Orthorhombic LiFeSbO4 from first principles

This crystal was modelled from LiFePO4 (Pnma) by replacing P by Sb.

How was it computed?
VASP relaxed the cell in PBEsol, with PBE PAW potentials (Li_sv, O, Fe, Sb), a 520 eV cutoff, Gaussian smearing of 0.1 eV. That geometry also served for rSCAN (VASP). A copy was also relaxed with the machine-learned potential PET-OMat-S.

Computing times, on virtual CPUs of a shared server
Method | k-points | One run
PBEsol (VASP) | 4×6×7 | 8.7 min on 16 CPUs
rSCAN (VASP) | 4×6×7 | 27 min on 16 CPUs
PET-OMat-S | n/a | under 1 s on 1 CPU
One run is the wall time to compute the 28-atom cell from scratch, at fixed geometry with those k-points, plus any analysis of its bands, orbitals and charges, which differs between methods.

A machine-learned potential finds that this structure, once disturbed, distorts and gains at least 72 meV per atom. The density of states is a broadened average over interpolated bands, and can be 20% or more from the value at the Fermi level itself. PBEsol often misses the gap of magnetic compounds like this one. Bulk LiFeSbO4 was computed with parallel spins. At its relaxed geometry under PBEsol, one antiparallel start ends about 50 meV per magnetic atom lower, so the moment, gap and stability given are not the ground state's.

Where are the atoms?
Orthorhombic, Pnma (No. 62), with a = 10.655 Å, b = 5.947 Å, c = 5.218 Å
Li 4a (0, 0, 0)
O 4c (0.0977, 1/4, 0.852), 8d (0.1762, 0.011, 0.293), 4c (0.4270, 1/4, 0.204)
Sb 4c (0.0886, 1/4, 0.478)
Fe 4c (0.2677, 1/4, 0.012)

What is known of its stability?
At 0 K, PET-OMat-S finds it unstable, with imaginary vibration at the zone centre (down to 149i cm⁻¹).

What does the calculation predict?
Method | Formation energy (eV/atom) | Spin moment per atom (μB) | Volume per atom (Å³) | Density of states within 0.4 eV of E_F (states/eV per atom)
PBEsol | −1.357 | 0.60 | 11.81 | 0.36
PET-OMat-S | n/a | n/a | 12.72 | n/a
rSCAN | n/a | 0.60 | n/a | 0.23

It has no band gap in PBEsol, and the states at the Fermi level are mainly Fe d.